Relaxed structures: ScIr2NiB

In ScIr2NiB, every Ir atom was replaced by Cu, Zn or Au. Each began in the structure of ScIr2NiB, and the atoms and the lattice relaxed within its symmetry.

ScIr2NiB (P4/mmm), relaxed in LDA (VASP):
{"group": "P4/mmm", "cell": {"a": 4.083, "c": 3.856}, "sites": [["B", "1d", 0.5, 0.5, 0.5], ["Ir", "2e", 0, 0.5, 0.5], ["Ni", "1c", 0.5, 0.5, 0], ["Sc", "1a", 0, 0, 0]]}

ScIr2NiB (P4/mmm), relaxed in vdW-DF3-opt2 (Quantum ESPRESSO):
{"group": "P4/mmm", "cell": {"a": 4.118, "c": 3.903}, "sites": [["B", "1d", 0.5, 0.5, 0.5], ["Ir", "2e", 0, 0.5, 0.5], ["Ni", "1c", 0.5, 0.5, 0], ["Sc", "1a", 0, 0, 0]]}

ScIr2NiB (P4/mmm), relaxed in HSEsol (our DFT code):
{"group": "P4/mmm", "cell": {"a": 4.073, "c": 3.871}, "sites": [["B", "1d", 0.5, 0.5, 0.5], ["Ir", "2e", 0, 0.5, 0.5], ["Ni", "1c", 0.5, 0.5, 0], ["Sc", "1a", 0, 0, 0]]}

ScIr2NiB (P4/mmm), relaxed in HSE06 (our DFT code):
{"group": "P4/mmm", "cell": {"a": 4.097, "c": 3.907}, "sites": [["B", "1d", 0.5, 0.5, 0.5], ["Ir", "2e", 0, 0.5, 0.5], ["Ni", "1c", 0.5, 0.5, 0], ["Sc", "1a", 0, 0, 0]]}

ScCu2NiB (P4/mmm), unstable to distortion according to a learned potential, relaxed in PBEsol (our DFT code):
{"group": "P4/mmm", "cell": {"a": 3.941, "c": 3.947}, "sites": [["B", "1d", 0.5, 0.5, 0.5], ["Cu", "2e", 0, 0.5, 0.5], ["Ni", "1c", 0.5, 0.5, 0], ["Sc", "1a", 0, 0, 0]]}

ScCu2NiB (P4/mmm), unstable to distortion according to a learned potential, relaxed in LDA (VASP):
{"group": "P4/mmm", "cell": {"a": 3.904, "c": 3.913}, "sites": [["B", "1d", 0.5, 0.5, 0.5], ["Cu", "2e", 0, 0.5, 0.5], ["Ni", "1c", 0.5, 0.5, 0], ["Sc", "1a", 0, 0, 0]]}

ScCu2NiB (P4/mmm), unstable to distortion according to a learned potential, relaxed in HSEsol (our DFT code):
{"group": "P4/mmm", "cell": {"a": 3.943, "c": 3.936}, "sites": [["B", "1d", 0.5, 0.5, 0.5], ["Cu", "2e", 0, 0.5, 0.5], ["Ni", "1c", 0.5, 0.5, 0], ["Sc", "1a", 0, 0, 0]]}

ScCu2NiB (P4/mmm), unstable to distortion according to a learned potential, relaxed in HSE06 (our DFT code):
{"group": "P4/mmm", "cell": {"a": 3.982, "c": 3.973}, "sites": [["B", "1d", 0.5, 0.5, 0.5], ["Cu", "2e", 0, 0.5, 0.5], ["Ni", "1c", 0.5, 0.5, 0], ["Sc", "1a", 0, 0, 0]]}

ScZn2NiB (P4/mmm), unstable to distortion according to a learned potential, relaxed in PBEsol (our DFT code):
{"group": "P4/mmm", "cell": {"a": 4.066, "c": 3.978}, "sites": [["B", "1d", 0.5, 0.5, 0.5], ["Ni", "1c", 0.5, 0.5, 0], ["Sc", "1a", 0, 0, 0], ["Zn", "2e", 0, 0.5, 0.5]]}

ScZn2NiB (P4/mmm), unstable to distortion according to a learned potential, relaxed in LDA (VASP):
{"group": "P4/mmm", "cell": {"a": 4.022, "c": 3.945}, "sites": [["B", "1d", 0.5, 0.5, 0.5], ["Ni", "1c", 0.5, 0.5, 0], ["Sc", "1a", 0, 0, 0], ["Zn", "2e", 0, 0.5, 0.5]]}

ScZn2NiB (P4/mmm), unstable to distortion according to a learned potential, relaxed in HSEsol (our DFT code):
{"group": "P4/mmm", "cell": {"a": 4.063, "c": 3.986}, "sites": [["B", "1d", 0.5, 0.5, 0.5], ["Ni", "1c", 0.5, 0.5, 0], ["Sc", "1a", 0, 0, 0], ["Zn", "2e", 0, 0.5, 0.5]]}

ScZn2NiB (P4/mmm), unstable to distortion according to a learned potential, relaxed in HSE06 (our DFT code):
{"group": "P4/mmm", "cell": {"a": 4.105, "c": 4.025}, "sites": [["B", "1d", 0.5, 0.5, 0.5], ["Ni", "1c", 0.5, 0.5, 0], ["Sc", "1a", 0, 0, 0], ["Zn", "2e", 0, 0.5, 0.5]]}

ScAu2NiB (P4/mmm), unstable to distortion according to a learned potential, relaxed in PBEsol (our DFT code):
{"group": "P4/mmm", "cell": {"a": 4.317, "c": 3.974}, "sites": [["Au", "2e", 0, 0.5, 0.5], ["B", "1d", 0.5, 0.5, 0.5], ["Ni", "1c", 0.5, 0.5, 0], ["Sc", "1a", 0, 0, 0]]}

ScAu2NiB (P4/mmm), unstable to distortion according to a learned potential, relaxed in LDA (VASP):
{"group": "P4/mmm", "cell": {"a": 4.288, "c": 3.935}, "sites": [["Au", "2e", 0, 0.5, 0.5], ["B", "1d", 0.5, 0.5, 0.5], ["Ni", "1c", 0.5, 0.5, 0], ["Sc", "1a", 0, 0, 0]]}

ScAu2NiB (P4/mmm), unstable to distortion according to a learned potential, relaxed in vdW-DF3-opt2 (Quantum ESPRESSO):
{"group": "P4/mmm", "cell": {"a": 4.349, "c": 3.985}, "sites": [["Au", "2e", 0, 0.5, 0.5], ["B", "1d", 0.5, 0.5, 0.5], ["Ni", "1c", 0.5, 0.5, 0], ["Sc", "1a", 0, 0, 0]]}

ScAu2NiB (P4/mmm), unstable to distortion according to a learned potential, relaxed in HSEsol (our DFT code):
{"group": "P4/mmm", "cell": {"a": 4.304, "c": 3.964}, "sites": [["Au", "2e", 0, 0.5, 0.5], ["B", "1d", 0.5, 0.5, 0.5], ["Ni", "1c", 0.5, 0.5, 0], ["Sc", "1a", 0, 0, 0]]}

ScAu2NiB (P4/mmm), unstable to distortion according to a learned potential, relaxed in HSE06 (our DFT code):
{"group": "P4/mmm", "cell": {"a": 4.338, "c": 4.004}, "sites": [["Au", "2e", 0, 0.5, 0.5], ["B", "1d", 0.5, 0.5, 0.5], ["Ni", "1c", 0.5, 0.5, 0], ["Sc", "1a", 0, 0, 0]]}

ScCu2NiB (P4/mmm), held on the lattice of ScIr2NiB, spin-polarized, relaxed in r2SCAN (our DFT code):
{"group": "P4/mmm", "cell": {"a": 4.111, "c": 3.909}, "sites": [["B", "1d", 0.5, 0.5, 0.5], ["Cu", "2e", 0, 0.5, 0.5], ["Ni", "1c", 0.5, 0.5, 0], ["Sc", "1a", 0, 0, 0]]}

ScCu2NiB (P4/mmm), held on the lattice of ScIr2NiB, spin-polarized, relaxed in PBEsol (our DFT code):
{"group": "P4/mmm", "cell": {"a": 4.094, "c": 3.892}, "sites": [["B", "1d", 0.5, 0.5, 0.5], ["Cu", "2e", 0, 0.5, 0.5], ["Ni", "1c", 0.5, 0.5, 0], ["Sc", "1a", 0, 0, 0]]}

ScCu2NiB (P4/mmm), held on the lattice of ScIr2NiB, spin-polarized, relaxed in LDA (VASP):
{"group": "P4/mmm", "cell": {"a": 4.083, "c": 3.856}, "sites": [["B", "1d", 0.5, 0.5, 0.5], ["Cu", "2e", 0, 0.5, 0.5], ["Ni", "1c", 0.5, 0.5, 0], ["Sc", "1a", 0, 0, 0]]}
